Relaxed structures: Mn3Co3Ga2N2

Biaxial strain was applied to Mn3Co3Ga2N2 in the (100) plane. Positive strain is tensile. The atoms and the rest of the lattice relaxed, so that the only stress is the imposed one.

Mn3Co3Ga2N2 (Pmmm), -1% biaxial strain in the (100) plane, spin-polarized, relaxed in PBEsol (VASP):
{"group": "Pmmm", "cell": {"a": 3.676, "b": 3.722, "c": 7.33}, "sites": [["Co", "1h", 0.5, 0.5, 0.5], ["Co", "2r", 0, 0.5, 0.2382], ["Ga", "1a", 0, 0, 0], ["Ga", "1c", 0, 0, 0.5], ["Mn", "1f", 0.5, 0.5, 0], ["Mn", "2s", 0.5, 0, 0.2508], ["N", "2t", 0.5, 0.5, 0.2518]]}

Mn3Co3Ga2N2 (Pmmm), -2% biaxial strain in the (100) plane, spin-polarized, relaxed in PBEsol (VASP):
{"group": "Pmmm", "cell": {"a": 3.639, "b": 3.744, "c": 7.256}, "sites": [["Co", "1h", 0.5, 0.5, 0.5], ["Co", "2r", 0, 0.5, 0.2391], ["Ga", "1a", 0, 0, 0], ["Ga", "1c", 0, 0, 0.5], ["Mn", "1f", 0.5, 0.5, 0], ["Mn", "2s", 0.5, 0, 0.2507], ["N", "2t", 0.5, 0.5, 0.2519]]}

Mn3Co3Ga2N2 (Pmmm), -3% biaxial strain in the (100) plane, spin-polarized, relaxed in PBEsol (VASP):
{"group": "Pmmm", "cell": {"a": 3.601, "b": 3.769, "c": 7.182}, "sites": [["Co", "1h", 0.5, 0.5, 0.5], ["Co", "2r", 0, 0.5, 0.2404], ["Ga", "1a", 0, 0, 0], ["Ga", "1c", 0, 0, 0.5], ["Mn", "1f", 0.5, 0.5, 0], ["Mn", "2s", 0.5, 0, 0.2506], ["N", "2t", 0.5, 0.5, 0.2519]]}

Mn3Co3Ga2N2 (Pmmm), -3% biaxial strain in the (100) plane, other dimensions held, spin-polarized, relaxed in PBEsol (VASP):
{"group": "Pmmm", "cell": {"a": 3.601, "b": 3.701, "c": 7.182}, "sites": [["Co", "1h", 0.5, 0.5, 0.5], ["Co", "2r", 0, 0.5, 0.2393], ["Ga", "1a", 0, 0, 0], ["Ga", "1c", 0, 0, 0.5], ["Mn", "1f", 0.5, 0.5, 0], ["Mn", "2s", 0.5, 0, 0.2511], ["N", "2t", 0.5, 0.5, 0.2519]]}
